Relaxed structures: PtS

Biaxial strain was applied to PtS in the (110) plane. Positive strain is tensile. The atoms and the rest of the lattice relaxed, so that the only stress is the imposed one.

PtS (P42/mmc), relaxed in optB86b-vdW (VASP):
{"group": "P4_2/mmc", "cell": {"a": 3.492, "c": 6.144}, "sites": [["Pt", "2c", 0, 0.5, 0], ["S", "2e", 0, 0, 0.25]]}

PtS (P42/mmc), relaxed in SCAN+rVV10 (VASP):
{"group": "P4_2/mmc", "cell": {"a": 3.455, "c": 6.051}, "sites": [["Pt", "2c", 0, 0.5, 0], ["S", "2e", 0, 0, 0.25]]}

PtS (P42/mmc), -0.8% biaxial strain in the (110) plane, relaxed in HSE06 (our DFT code):
{"group": "Cccm", "cell": {"a": 4.92, "b": 5.025, "c": 6.01}, "sites": [["Pt", "4f", 0.25, 0.25, 0.5], ["S", "4a", 0, 0, 0.25]]}

PtS (P42/mmc), -0.8% biaxial strain in the (110) plane, relaxed in PBEsol (GPAW):
{"group": "Cccm", "cell": {"a": 4.875, "b": 4.984, "c": 6.03}, "sites": [["Pt", "4f", 0.25, 0.25, 0.5], ["S", "4a", 0, 0, 0.25]]}

PtS (P42/mmc), -0.8% biaxial strain in the (110) plane, relaxed in r2SCAN (our DFT code):
{"group": "Cccm", "cell": {"a": 4.904, "b": 5.01, "c": 6.062}, "sites": [["Pt", "4f", 0.25, 0.25, 0.5], ["S", "4a", 0, 0, 0.25]]}

PtS (P42/mmc), -0.8% biaxial strain in the (110) plane, relaxed in optB86b-vdW (VASP):
{"group": "Cccm", "cell": {"a": 4.898, "b": 5.008, "c": 6.095}, "sites": [["Pt", "4f", 0.25, 0.25, 0.5], ["S", "4a", 0, 0, 0.25]]}

PtS (P42/mmc), -0.8% biaxial strain in the (110) plane, relaxed in SCAN+rVV10 (VASP):
{"group": "Cccm", "cell": {"a": 4.846, "b": 4.952, "c": 6.003}, "sites": [["Pt", "4f", 0.25, 0.25, 0.5], ["S", "4a", 0, 0, 0.25]]}

PtS (P42/mmc), -1.6% biaxial strain in the (110) plane, relaxed in HSE06 (our DFT code):
{"group": "Cccm", "cell": {"a": 4.881, "b": 5.091, "c": 5.961}, "sites": [["Pt", "4f", 0.25, 0.25, 0.5], ["S", "4a", 0, 0, 0.25]]}

PtS (P42/mmc), -1.6% biaxial strain in the (110) plane, relaxed in PBEsol (GPAW):
{"group": "Cccm", "cell": {"a": 4.835, "b": 5.053, "c": 5.981}, "sites": [["Pt", "4f", 0.25, 0.25, 0.5], ["S", "4a", 0, 0, 0.25]]}

PtS (P42/mmc), -1.6% biaxial strain in the (110) plane, relaxed in r2SCAN (our DFT code):
{"group": "Cccm", "cell": {"a": 4.864, "b": 5.077, "c": 6.013}, "sites": [["Pt", "4f", 0.25, 0.25, 0.5], ["S", "4a", 0, 0, 0.25]]}

PtS (P42/mmc), -1.6% biaxial strain in the (110) plane, relaxed in optB86b-vdW (VASP):
{"group": "Cccm", "cell": {"a": 4.859, "b": 5.077, "c": 6.046}, "sites": [["Pt", "4f", 0.25, 0.25, 0.5], ["S", "4a", 0, 0, 0.25]]}

PtS (P42/mmc), -1.6% biaxial strain in the (110) plane, relaxed in SCAN+rVV10 (VASP):
{"group": "Cccm", "cell": {"a": 4.807, "b": 5.017, "c": 5.954}, "sites": [["Pt", "4f", 0.25, 0.25, 0.5], ["S", "4a", 0, 0, 0.25]]}

PtS (P42/mmc), -2.4% biaxial strain in the (110) plane, relaxed in HSE06 (our DFT code):
{"group": "Cccm", "cell": {"a": 4.841, "b": 5.156, "c": 5.913}, "sites": [["Pt", "4f", 0.25, 0.25, 0.5], ["S", "4a", 0, 0, 0.25]]}

PtS (P42/mmc), -2.4% biaxial strain in the (110) plane, relaxed in PBEsol (GPAW):
{"group": "Cccm", "cell": {"a": 4.796, "b": 5.122, "c": 5.932}, "sites": [["Pt", "4f", 0.25, 0.25, 0.5], ["S", "4a", 0, 0, 0.25]]}

PtS (P42/mmc), -2.4% biaxial strain in the (110) plane, relaxed in r2SCAN (our DFT code):
{"group": "Cccm", "cell": {"a": 4.825, "b": 5.144, "c": 5.964}, "sites": [["Pt", "4f", 0.25, 0.25, 0.5], ["S", "4a", 0, 0, 0.25]]}

PtS (P42/mmc), -2.4% biaxial strain in the (110) plane, relaxed in optB86b-vdW (VASP):
{"group": "Cccm", "cell": {"a": 4.819, "b": 5.147, "c": 5.997}, "sites": [["Pt", "4f", 0.25, 0.25, 0.5], ["S", "4a", 0, 0, 0.25]]}

PtS (P42/mmc), -2.4% biaxial strain in the (110) plane, relaxed in SCAN+rVV10 (VASP):
{"group": "Cccm", "cell": {"a": 4.768, "b": 5.082, "c": 5.906}, "sites": [["Pt", "4f", 0.25, 0.25, 0.5], ["S", "4a", 0, 0, 0.25]]}

PtS (P42/mmc), -2.4% biaxial strain in the (110) plane, other dimensions held, relaxed in HSE06 (our DFT code):
{"group": "Cccm", "cell": {"a": 4.841, "b": 4.96, "c": 5.913}, "sites": [["Pt", "4f", 0.25, 0.25, 0.5], ["S", "4a", 0, 0, 0.25]]}

PtS (P42/mmc), -2.4% biaxial strain in the (110) plane, other dimensions held, relaxed in PBEsol (GPAW):
{"group": "Cccm", "cell": {"a": 4.796, "b": 4.914, "c": 5.932}, "sites": [["Pt", "4f", 0.25, 0.25, 0.5], ["S", "4a", 0, 0, 0.25]]}

PtS (P42/mmc), -2.4% biaxial strain in the (110) plane, other dimensions held, relaxed in r2SCAN (our DFT code):
{"group": "Cccm", "cell": {"a": 4.825, "b": 4.944, "c": 5.964}, "sites": [["Pt", "4f", 0.25, 0.25, 0.5], ["S", "4a", 0, 0, 0.25]]}

PtS (P42/mmc), -2.4% biaxial strain in the (110) plane, other dimensions held, relaxed in optB86b-vdW (VASP):
{"group": "Cccm", "cell": {"a": 4.819, "b": 4.938, "c": 5.997}, "sites": [["Pt", "4f", 0.25, 0.25, 0.5], ["S", "4a", 0, 0, 0.25]]}

PtS (P42/mmc), -2.4% biaxial strain in the (110) plane, other dimensions held, relaxed in SCAN+rVV10 (VASP):
{"group": "Cccm", "cell": {"a": 4.768, "b": 4.886, "c": 5.906}, "sites": [["Pt", "4f", 0.25, 0.25, 0.5], ["S", "4a", 0, 0, 0.25]]}
